Relaxed structures: Pb5Zr3Ti2O15

A uniaxial stress strained Pb5Zr3Ti2O15 along [100]. Positive strain is tensile. Indices refer to the conventional cell of the ordered crystal (Cm). The atoms and the rest of the lattice relaxed, so that the only stress is the imposed one.

Pb5Zr3Ti2O15 (Cm), -1% uniaxial strain along [100], relaxed in PBEsol:
{"group": "Cm", "cell": {"a": 17.062, "b": 5.776, "c": 7.123, "beta": 104.0}, "sites": [["O", "2a", 0.0119, 0.5, 0.4985], ["O", "2a", 0.1125, 0, 0.9085], ["O", "2a", 0.2031, 0.5, 0.3201], ["O", "2a", 0.3022, 0, 0.7071], ["O", "2a", 0.4072, 0.5, 0.1058], ["O", "4b", 0.0598, 0.2474, 0.2045], ["O", "4b", 0.1563, 0.2536, 0.6074], ["O", "4b", 0.254, 0.234, 0.9905], ["O", "4b", 0.3567, 0.2598, 0.3886], ["O", "4b", 0.4596, 0.2399, 0.7886], ["Pb", "2a", 0.0899, 0.5, 0.8261], ["Pb", "2a", 0.1865, 0, 0.2374], ["Pb", "2a", 0.2758, 0.5, 0.6503], ["Pb", "2a", 0.3763, 0, 0.0441], ["Pb", "2a", 0.4843, 0.5, 0.4416], ["Ti", "2a", 0.0933, 0.5, 0.3589], ["Ti", "2a", 0.1943, 0, 0.7646], ["Zr", "2a", 0.2943, 0.5, 0.1743], ["Zr", "2a", 0.3968, 0, 0.5764], ["Zr", "2a", 0.4987, 0.5, 0.9702]]}

Pb5Zr3Ti2O15 (Cm), +1% uniaxial strain along [100], relaxed in PBEsol:
{"group": "Cm", "cell": {"a": 17.407, "b": 5.72, "c": 7.14, "beta": 106.49}, "sites": [["O", "2a", 0.0074, 0.5, 0.5], ["O", "2a", 0.1037, 0, 0.89], ["O", "2a", 0.1969, 0.5, 0.3041], ["O", "2a", 0.2978, 0, 0.7086], ["O", "2a", 0.4074, 0.5, 0.1155], ["O", "4b", 0.0533, 0.2474, 0.2114], ["O", "4b", 0.1498, 0.2526, 0.6001], ["O", "4b", 0.2448, 0.2375, 0.9889], ["O", "4b", 0.3399, 0.2559, 0.4005], ["O", "4b", 0.4439, 0.2392, 0.8044], ["Pb", "2a", 0.0152, 0, 0.4491], ["Pb", "2a", 0.11, 0.5, 0.8316], ["Pb", "2a", 0.2025, 0, 0.2287], ["Pb", "2a", 0.293, 0.5, 0.63], ["Pb", "2a", 0.3941, 0, 0.0261], ["Ti", "2a", 0.1003, 0.5, 0.3651], ["Ti", "2a", 0.2003, 0, 0.7647], ["Zr", "2a", 0.0027, 0, 0.975], ["Zr", "2a", 0.3015, 0.5, 0.1718], ["Zr", "2a", 0.4037, 0, 0.572]]}

Pb5Zr3Ti2O15 (Cm), +2% uniaxial strain along [100], relaxed in PBEsol:
{"group": "Cm", "cell": {"a": 17.58, "b": 5.7, "c": 7.136, "beta": 107.2}, "sites": [["O", "2a", 0.0063, 0.5, 0.4988], ["O", "2a", 0.1018, 0, 0.8873], ["O", "2a", 0.1959, 0.5, 0.3027], ["O", "2a", 0.2968, 0, 0.7088], ["O", "2a", 0.406, 0.5, 0.111], ["O", "4b", 0.0522, 0.2483, 0.2105], ["O", "4b", 0.1487, 0.2522, 0.5988], ["O", "4b", 0.2431, 0.2381, 0.9884], ["O", "4b", 0.3384, 0.2549, 0.4], ["O", "4b", 0.4425, 0.2398, 0.8037], ["Pb", "2a", 0.0194, 0, 0.4557], ["Pb", "2a", 0.1118, 0.5, 0.8341], ["Pb", "2a", 0.2036, 0, 0.2302], ["Pb", "2a", 0.2951, 0.5, 0.631], ["Pb", "2a", 0.3976, 0, 0.0281], ["Ti", "2a", 0.102, 0.5, 0.3664], ["Ti", "2a", 0.202, 0, 0.7668], ["Zr", "2a", 0.0036, 0, 0.9764], ["Zr", "2a", 0.3032, 0.5, 0.1714], ["Zr", "2a", 0.4052, 0, 0.5712]]}

Pb5Zr3Ti2O15 (Cm), +2% uniaxial strain along [100], other dimensions held, relaxed in PBEsol:
{"group": "Cm", "cell": {"a": 17.579, "b": 5.741, "c": 7.159, "beta": 106.06}, "sites": [["O", "2a", 0.0923, 0, 0.8832], ["O", "2a", 0.2024, 0.5, 0.2906], ["O", "2a", 0.303, 0, 0.6937], ["O", "2a", 0.3961, 0.5, 0.1062], ["O", "2a", 0.4923, 0, 0.4984], ["O", "4b", 0.0557, 0.261, 0.1955], ["O", "4b", 0.1593, 0.2437, 0.5987], ["O", "4b", 0.2547, 0.2619, 0.0093], ["O", "4b", 0.35, 0.2487, 0.3977], ["O", "4b", 0.4462, 0.2525, 0.7879], ["Pb", "2a", 0.1079, 0.5, 0.9782], ["Pb", "2a", 0.2084, 0, 0.374], ["Pb", "2a", 0.2986, 0.5, 0.7761], ["Pb", "2a", 0.39, 0, 0.1704], ["Pb", "2a", 0.4846, 0.5, 0.5531], ["Ti", "2a", 0.2999, 0.5, 0.2356], ["Ti", "2a", 0.4002, 0, 0.6367], ["Zr", "2a", 0.0962, 0.5, 0.4288], ["Zr", "2a", 0.1979, 0, 0.8274], ["Zr", "2a", 0.4981, 0.5, 0.0265]]}
